Cubic YLaPdCu from first principles

This crystal was built from YScPdCu (F-43m) by replacing Sc by La.

How was it computed?
Our DFT code relaxed the cell in r2SCAN, with our DFT code's soft PAW datasets, plane waves to 500 eV, Gaussian smearing of 0.1 eV. A copy was also relaxed with the hybrid HSE06 (our DFT code).

Computing times, on virtual CPUs of a shared AMD EPYC server
Method | k-points | One run
r2SCAN (our DFT code) | 10×10×10 | 32 s on 1 CPU
r2SCAN+SOC (VASP) | 10×10×10 | not given
r2SCAN+D3(BJ)-ATM (our DFT code) | 10×10×10 | 21 s on 1 CPU
MS1 (VASP) | 10×10×10 | not given
HSE06 (our DFT code) | 8×8×8 | 38 s on 4 CPUs
HISS (our DFT code) | 8×8×8 | 29 s on 6 CPUs
One run is the wall time to compute the 4-atom cell from scratch, at fixed geometry with those k-points, plus any analysis of its bands, orbitals and charges, which differs between methods.

The plasma energy is the unscreened one, from the bands' slopes on the Fermi surface, which was sampled on a fine grid of its own, and not on the k-mesh. It is not the plasmon's energy, which is shifted by transitions between bands. Among metals that have been measured, Drude fits to optical data mostly come within 10% of such values for simple and noble metals. They are up to about 40% lower for transition metals and their compounds, and lower still for strongly correlated ones. The product ρλ of resistivity and mean free path follows from the Fermi surface alone, which was sampled on a fine grid of its own, and not on the k-mesh. It assumes one mean free path λ for all electrons, and gives neither ρ nor λ by itself. The smaller it is, the less resistivity a thin film's or wire's surfaces add. As a guide to real films it is rough: among metals that have been measured, fits to resistivity against thickness match it for some, and are larger for most, at times tenfold. HSE06 tends to make a metal's bands too wide and its moments too large, so a GGA is often nearer to measurement.

Where are the atoms?
{"space_group": "F-43m (No. 216)", "abc_angstrom": [7.16, 7.16, 7.16], "angles": [90, 90, 90], "sites": [["La", "4b", 0, 0, 0.5], ["Cu", "4d", 0.25, 0.25, 0.75], ["Y", "4a", 0, 0, 0], ["Pd", "4c", 0.25, 0.25, 0.25]]}

What does the calculation predict?
Formation energy (eV/atom): r2SCAN gives −0.480, HSE06 gives −0.556
Volume per atom (Å³): r2SCAN gives 22.94, HSE06 gives 23.28
Drude plasma energy (mean over directions), in eV: r2SCAN gives 4.72
Resistivity times mean free path, ρλ (mean over directions), in 10⁻¹⁶ Ω m²: r2SCAN gives 11.7

It has no band gap in r2SCAN, and the states at the Fermi level are mainly La d and Y d. It has none in HSE06 or HISS either.

What is known of its stability?
At 0 K, PBEsol in our DFT code finds an imaginary vibration in a supercell of 256 atoms, which may only come from too few k-points, though HSE06 finds no imaginary vibration at the zone centre.